Relaxed structures: RuIr

Films of RuIr with (110) faces were cut to different thicknesses. Each has the bulk's composition, and bare surfaces. Indices refer to the conventional cell of the ordered crystal (P4/mmm). On the cubic axes of the simpler crystal in which Ru and Ir aren't told apart, (110) is of the type {100}. The in-plane lattice was held at the bulk's, and all atoms relaxed.

The (110) surface of RuIr (P4/mmm), 5.7 Å film, relaxed in PBEsol (VASP):
6
Lattice="3.8055 0 0 0 3.7934 0 0 0 16.7933" pbc="T T F"
Ir 1.903 0 6.595
Ru 0 1.897 6.573
Ru 0 0 8.397
Ir 1.903 1.897 8.397
Ir 1.903 0 10.199
Ru 0 1.897 10.221

The (110) surface of RuIr (P4/mmm), 7.6 Å film, relaxed in PBEsol (VASP):
8
Lattice="3.8055 0 0 0 3.7934 0 0 0 18.69" pbc="T T F"
Ir 1.903 0 6.593
Ru 0 1.897 6.573
Ru 0 0 8.32
Ir 1.903 1.897 8.365
Ir 1.903 0 10.325
Ru 0 1.897 10.37
Ru 0 0 12.117
Ir 1.903 1.897 12.097

The (110) surface of RuIr (P4/mmm), 9.5 Å film, relaxed in PBEsol (VASP):
10
Lattice="3.8055 0 0 0 3.7934 0 0 0 20.5867" pbc="T T F"
Ir 1.903 0 6.589
Ru 0 1.897 6.568
Ru 0 0 8.358
Ir 1.903 1.897 8.384
Ir 1.903 0 10.293
Ru 0 1.897 10.293
Ru 0 0 12.229
Ir 1.903 1.897 12.203
Ir 1.903 0 13.998
Ru 0 1.897 14.019

The (110) surface of RuIr (P4/mmm), 11.4 Å film, relaxed in PBEsol (VASP):
12
Lattice="3.8055 0 0 0 3.7934 0 0 0 22.4834" pbc="T T F"
Ir 1.903 0 6.584
Ru 0 1.897 6.567
Ru 0 0 8.329
Ir 1.903 1.897 8.376
Ir 1.903 0 10.299
Ru 0 1.897 10.326
Ru 0 0 12.157
Ir 1.903 1.897 12.185
Ir 1.903 0 14.107
Ru 0 1.897 14.154
Ru 0 0 15.917
Ir 1.903 1.897 15.899
